Relaxed structures: K2Au3

Films of K2Au3 with (100) faces were cut to different thicknesses. Each has the bulk's composition, and bare surfaces. The in-plane lattice was held at the bulk's, and all atoms relaxed.

The (100) surface of K2Au3 (Immm), 4.8 Å film, relaxed in r2SCAN (VASP):
10
Lattice="10.0355 0 0 0 5.4981 0 0 0 15.4182" pbc="T T F"
K 2.936 0 5.946
K 7.1 0 5.946
Au 5.018 2.749 5.916
Au 0 1.39 7.003
Au 0 4.108 7.003
Au 5.018 1.359 8.416
Au 5.018 4.139 8.416
Au 0 0 9.502
K 2.082 2.749 9.472
K 7.954 2.749 9.472

The (100) surface of K2Au3 (Immm), 4.8 Å film, relaxed in PBEsol (Quantum ESPRESSO):
10
Lattice="9.9805 0 0 0 5.4435 0 0 0 15.4182" pbc="T T F"
K 2.921 0 5.991
K 7.06 0 5.991
Au 4.99 2.722 5.99
Au 0 1.378 6.988
Au 0 4.065 6.988
Au 4.99 1.344 8.43
Au 4.99 4.1 8.43
Au 0 0 9.429
K 2.07 2.722 9.427
K 7.911 2.722 9.427

The (100) surface of K2Au3 (Immm), 7.3 Å film, relaxed in r2SCAN (VASP):
15
Lattice="10.0355 0 0 0 5.4981 0 0 0 17.8365" pbc="T T F"
K 3.065 0 6.118
K 6.971 0 6.118
Au 5.018 2.749 6.453
Au 0 1.421 6.612
Au 0 4.077 6.612
Au 0 0 8.918
Au 5.018 1.335 8.918
K 2.062 2.749 8.918
K 7.974 2.749 8.918
Au 5.018 4.163 8.918
Au 0 1.421 11.224
Au 0 4.077 11.224
Au 5.018 2.749 11.383
K 3.065 0 11.718
K 6.971 0 11.718

The (100) surface of K2Au3 (Immm), 7.3 Å film, relaxed in PBEsol (Quantum ESPRESSO):
15
Lattice="9.9805 0 0 0 5.4435 0 0 0 17.8365" pbc="T T F"
K 3.033 0 6.182
K 6.947 0 6.182
Au 4.99 2.722 6.527
Au 0 1.402 6.626
Au 0 4.041 6.626
Au 0 0 8.918
Au 4.99 1.32 8.918
K 2.04 2.722 8.918
K 7.94 2.722 8.918
Au 4.99 4.123 8.918
Au 0 1.402 11.211
Au 0 4.041 11.211
Au 4.99 2.722 11.309
K 3.033 0 11.655
K 6.947 0 11.655

The (100) surface of K2Au3 (Immm), 9.7 Å film, relaxed in r2SCAN (VASP):
20
Lattice="10.0355 0 0 0 5.4981 0 0 0 20.2547" pbc="T T F"
K 3.006 0 6.14
K 7.03 0 6.14
Au 5.018 2.749 6.486
Au 0 1.415 6.658
Au 0 4.083 6.658
Au 5.018 1.331 8.9
K 2.004 2.749 8.915
K 8.031 2.749 8.915
Au 5.018 4.167 8.9
Au 0 0 8.998
K 3.014 0 11.34
K 7.022 0 11.34
Au 5.018 2.749 11.256
Au 0 1.418 11.355
Au 0 4.08 11.355
Au 5.018 1.334 13.597
Au 5.018 4.164 13.597
Au 0 0 13.768
K 2.012 2.749 14.114
K 8.023 2.749 14.114

The (100) surface of K2Au3 (Immm), 9.7 Å film, relaxed in PBEsol (Quantum ESPRESSO):
20
Lattice="9.9805 0 0 0 5.4435 0 0 0 20.2547" pbc="T T F"
K 2.989 0 6.189
K 6.992 0 6.189
Au 4.99 2.722 6.533
Au 0 1.397 6.682
Au 0 4.046 6.682
Au 4.99 1.323 8.909
K 1.991 2.722 8.925
K 7.989 2.722 8.925
Au 4.99 4.121 8.909
Au 0 0 9.003
K 2.999 0 11.33
K 6.981 0 11.33
Au 0 1.399 11.345
Au 4.99 2.722 11.252
Au 0 4.045 11.345
Au 4.99 1.325 13.573
Au 4.99 4.119 13.573
Au 0 0 13.722
K 2.002 2.722 14.066
K 7.979 2.722 14.066
